Relaxed structures: NaCaIrH6

In NaCaIrH6, every Na atom was replaced by Li, K or Rb. Each began in the structure of NaCaIrH6, and the atoms and the lattice relaxed within its symmetry.

NaCaIrH6 (F-43m), relaxed in N12 (VASP):
{"group": "F-43m", "cell": {"a": 7.108}, "sites": [["Ca", "4b", 0, 0, 0.5], ["H", "24g", 0.0164, 0.25, 0.25], ["Ir", "4c", 0.25, 0.25, 0.25], ["Na", "4a", 0, 0, 0]]}

NaCaIrH6 (F-43m), relaxed in LDA (our DFT code):
{"group": "F-43m", "cell": {"a": 7.029}, "sites": [["Ca", "4b", 0, 0, 0.5], ["H", "24g", 0.0126, 0.25, 0.25], ["Ir", "4c", 0.25, 0.25, 0.25], ["Na", "4a", 0, 0, 0]]}

NaCaIrH6 (F-43m), relaxed in r2SCAN+SOC (VASP):
{"group": "F-43m", "cell": {"a": 7.182}, "sites": [["Ca", "4b", 0, 0, 0.5], ["H", "24g", 0.0172, 0.25, 0.25], ["Ir", "4c", 0.25, 0.25, 0.25], ["Na", "4a", 0, 0, 0]]}

NaCaIrH6 (F-43m), relaxed in HSE06 (VASP):
{"group": "F-43m", "cell": {"a": 7.193}, "sites": [["Ca", "4b", 0, 0, 0.5], ["H", "24g", 0.0178, 0.25, 0.25], ["Ir", "4c", 0.25, 0.25, 0.25], ["Na", "4a", 0, 0, 0]]}

LiCaIrH6 (F-43m), relaxed in PBEsol (VASP):
{"group": "F-43m", "cell": {"a": 6.931}, "sites": [["Ca", "4b", 0, 0, 0.5], ["H", "24g", 0.0086, 0.25, 0.25], ["Ir", "4c", 0.25, 0.25, 0.25], ["Li", "4a", 0, 0, 0]]}

LiCaIrH6 (F-43m), relaxed in N12 (VASP):
{"group": "F-43m", "cell": {"a": 6.908}, "sites": [["Ca", "4b", 0, 0, 0.5], ["H", "24g", 0.0101, 0.25, 0.25], ["Ir", "4c", 0.25, 0.25, 0.25], ["Li", "4a", 0, 0, 0]]}

LiCaIrH6 (F-43m), relaxed in LDA (our DFT code):
{"group": "F-43m", "cell": {"a": 6.846}, "sites": [["Ca", "4b", 0, 0, 0.5], ["H", "24g", 0.0066, 0.25, 0.25], ["Ir", "4c", 0.25, 0.25, 0.25], ["Li", "4a", 0, 0, 0]]}

LiCaIrH6 (F-43m), relaxed in r2SCAN+SOC (VASP):
{"group": "F-43m", "cell": {"a": 7.009}, "sites": [["Ca", "4b", 0, 0, 0.5], ["H", "24g", 0.012, 0.25, 0.25], ["Ir", "4c", 0.25, 0.25, 0.25], ["Li", "4a", 0, 0, 0]]}

LiCaIrH6 (F-43m), relaxed in HSE06 (VASP):
{"group": "F-43m", "cell": {"a": 7.004}, "sites": [["Ca", "4b", 0, 0, 0.5], ["H", "24g", 0.012, 0.25, 0.25], ["Ir", "4c", 0.25, 0.25, 0.25], ["Li", "4a", 0, 0, 0]]}

KCaIrH6 (F-43m), relaxed in PBEsol (VASP):
{"group": "F-43m", "cell": {"a": 7.464}, "sites": [["Ca", "4b", 0, 0, 0.5], ["H", "24g", 0.025, 0.25, 0.25], ["Ir", "4c", 0.25, 0.25, 0.25], ["K", "4a", 0, 0, 0]]}

KCaIrH6 (F-43m), relaxed in N12 (VASP):
{"group": "F-43m", "cell": {"a": 7.458}, "sites": [["Ca", "4b", 0, 0, 0.5], ["H", "24g", 0.0268, 0.25, 0.25], ["Ir", "4c", 0.25, 0.25, 0.25], ["K", "4a", 0, 0, 0]]}

KCaIrH6 (F-43m), relaxed in LDA (our DFT code):
{"group": "F-43m", "cell": {"a": 7.356}, "sites": [["Ca", "4b", 0, 0, 0.5], ["H", "24g", 0.0226, 0.25, 0.25], ["Ir", "4c", 0.25, 0.25, 0.25], ["K", "4a", 0, 0, 0]]}

KCaIrH6 (F-43m), relaxed in r2SCAN+SOC (VASP):
{"group": "F-43m", "cell": {"a": 7.528}, "sites": [["Ca", "4b", 0, 0, 0.5], ["H", "24g", 0.0271, 0.25, 0.25], ["Ir", "4c", 0.25, 0.25, 0.25], ["K", "4a", 0, 0, 0]]}

KCaIrH6 (F-43m), relaxed in HSE06 (VASP):
{"group": "F-43m", "cell": {"a": 7.542}, "sites": [["Ca", "4b", 0, 0, 0.5], ["H", "24g", 0.0278, 0.25, 0.25], ["Ir", "4c", 0.25, 0.25, 0.25], ["K", "4a", 0, 0, 0]]}

RbCaIrH6 (F-43m), relaxed in PBEsol (VASP):
{"group": "F-43m", "cell": {"a": 7.666}, "sites": [["Ca", "4b", 0, 0, 0.5], ["H", "24g", 0.0307, 0.25, 0.25], ["Ir", "4c", 0.25, 0.25, 0.25], ["Rb", "4a", 0, 0, 0]]}

RbCaIrH6 (F-43m), relaxed in N12 (VASP):
{"group": "F-43m", "cell": {"a": 7.666}, "sites": [["Ca", "4b", 0, 0, 0.5], ["H", "24g", 0.0326, 0.25, 0.25], ["Ir", "4c", 0.25, 0.25, 0.25], ["Rb", "4a", 0, 0, 0]]}

RbCaIrH6 (F-43m), relaxed in LDA (our DFT code):
{"group": "F-43m", "cell": {"a": 7.563}, "sites": [["Ca", "4b", 0, 0, 0.5], ["H", "24g", 0.0286, 0.25, 0.25], ["Ir", "4c", 0.25, 0.25, 0.25], ["Rb", "4a", 0, 0, 0]]}

RbCaIrH6 (F-43m), relaxed in r2SCAN+SOC (VASP):
{"group": "F-43m", "cell": {"a": 7.739}, "sites": [["Ca", "4b", 0, 0, 0.5], ["H", "24g", 0.0329, 0.25, 0.25], ["Ir", "4c", 0.25, 0.25, 0.25], ["Rb", "4a", 0, 0, 0]]}

RbCaIrH6 (F-43m), relaxed in HSE06 (VASP):
{"group": "F-43m", "cell": {"a": 7.745}, "sites": [["Ca", "4b", 0, 0, 0.5], ["H", "24g", 0.0334, 0.25, 0.25], ["Ir", "4c", 0.25, 0.25, 0.25], ["Rb", "4a", 0, 0, 0]]}
